Relaxed structures: CuInBr4

Superlattices of CuInBr4 and CuAlBr4 were built with (110) interfaces. Each has n planes of In and then n of Al, and n was varied. Each stands free: its atoms and lattice relaxed, so the two kinds of layer share one in-plane lattice. The two pure crystals are given unstrained, in the same structure.

CuInBr4 (I-4), relaxed in HSE06 (VASP):
{"group": "I-4", "cell": {"a": 6.165, "c": 11.099}, "sites": [["Br", "8g", 0.2283, 0.2493, 0.8789], ["Cu", "2a", 0, 0, 0], ["In", "2d", 0, 0.5, 0.75]]}

CuInBr4 (I-4), relaxed in PBEsol (VASP):
{"group": "I-4", "cell": {"a": 5.759, "c": 11.113}, "sites": [["Br", "8g", 0.2419, 0.7465, 0.1189], ["Cu", "2a", 0, 0, 0], ["In", "2d", 0, 0.5, 0.75]]}

Cu2AlInBr8 (C2), 1 + 1 superlattice, relaxed in PBEsol (VASP):
{"group": "C2", "cell": {"a": 8.17, "b": 10.707, "c": 8.186, "beta": 90.19}, "sites": [["Al", "2a", 0, 0.0046, 0], ["Br", "4c", 0.0042, 0.6267, 0.2411], ["Br", "4c", 0.0065, 0.1287, 0.2333], ["Br", "4c", 0.2354, 0.8819, 0.0004], ["Br", "4c", 0.2437, 0.862, 0.5039], ["Cu", "4c", 0.2396, 0.7504, 0.7593], ["In", "2b", 0, 0.496, 0.5]]}

Cu2AlInBr8 (C2), 1 + 1 superlattice, relaxed in r2SCAN (VASP):
{"group": "C2", "cell": {"a": 8.234, "b": 10.845, "c": 8.255, "beta": 90.19}, "sites": [["Al", "2a", 0, 0.0047, 0], ["Br", "4c", 0.0034, 0.6252, 0.2432], ["Br", "4c", 0.0057, 0.1273, 0.2304], ["Br", "4c", 0.2325, 0.8832, 0.0011], ["Br", "4c", 0.2456, 0.8635, 0.5047], ["Cu", "4c", 0.2398, 0.7505, 0.7605], ["In", "2b", 0, 0.4959, 0.5]]}

Cu2AlInBr8 (C2), 2 + 2 superlattice, relaxed in HSE06 (VASP):
{"group": "C2", "cell": {"a": 8.663, "b": 10.727, "c": 17.372, "beta": 90.12}, "sites": [["Al", "4c", 0.2492, 0.7544, 0.3782], ["Br", "4c", 0.0065, 0.6163, 0.8777], ["Br", "4c", 0.0091, 0.1126, 0.1335], ["Br", "4c", 0.0282, 0.1345, 0.6256], ["Br", "4c", 0.0291, 0.6315, 0.3817], ["Br", "4c", 0.2368, 0.8774, 0.2686], ["Br", "4c", 0.2413, 0.3749, 0.0061], ["Br", "4c", 0.2415, 0.3769, 0.5119], ["Br", "4c", 0.246, 0.8748, 0.7499], ["Cu", "2a", 0, 0.4987, 0], ["Cu", "2b", 0, 0.5014, 0.5], ["Cu", "4c", 0.009, 0.0007, 0.7423], ["In", "4c", 0.2498, 0.2461, 0.128]]}

Cu2AlInBr8 (C2), 2 + 2 superlattice, relaxed in PBEsol (VASP):
{"group": "C2", "cell": {"a": 8.173, "b": 10.7, "c": 16.385, "beta": 90.09}, "sites": [["Al", "4c", 0.2492, 0.754, 0.3781], ["Br", "4c", 0.005, 0.111, 0.8695], ["Br", "4c", 0.0085, 0.6153, 0.1257], ["Br", "4c", 0.0142, 0.1328, 0.6215], ["Br", "4c", 0.0156, 0.6293, 0.3777], ["Br", "4c", 0.2432, 0.8787, 0.2618], ["Br", "4c", 0.2455, 0.3768, 0.2575], ["Br", "4c", 0.2484, 0.3768, 0.9982], ["Br", "4c", 0.2491, 0.3784, 0.5053], ["Cu", "2a", 0, 0.4984, 0], ["Cu", "2b", 0, 0.5016, 0.5], ["Cu", "4c", 0.0107, 0.0002, 0.7414], ["In", "4c", 0.25, 0.2467, 0.1278]]}

Cu2AlInBr8 (C2), 2 + 2 superlattice, relaxed in r2SCAN (VASP):
{"group": "C2", "cell": {"a": 8.238, "b": 10.838, "c": 16.478, "beta": 90.13}, "sites": [["Al", "4c", 0.2493, 0.7541, 0.3773], ["Br", "4c", 0.004, 0.1133, 0.8715], ["Br", "4c", 0.006, 0.616, 0.126], ["Br", "4c", 0.0178, 0.1334, 0.6228], ["Br", "4c", 0.018, 0.6315, 0.3776], ["Br", "4c", 0.2436, 0.8771, 0.2619], ["Br", "4c", 0.246, 0.3753, 0.2559], ["Br", "4c", 0.2484, 0.3753, 0.9982], ["Br", "4c", 0.2486, 0.377, 0.5072], ["Cu", "2a", 0, 0.4982, 0], ["Cu", "2b", 0, 0.5021, 0.5], ["Cu", "4c", 0.0107, 0.0004, 0.7441], ["In", "4c", 0.2499, 0.2465, 0.127]]}

CuAlBr4 (I-4), relaxed in HSE06 (VASP):
{"group": "I-4", "cell": {"a": 6.039, "c": 10.529}, "sites": [["Al", "2d", 0, 0.5, 0.75], ["Br", "8g", 0.2192, 0.2699, 0.8732], ["Cu", "2a", 0, 0, 0]]}
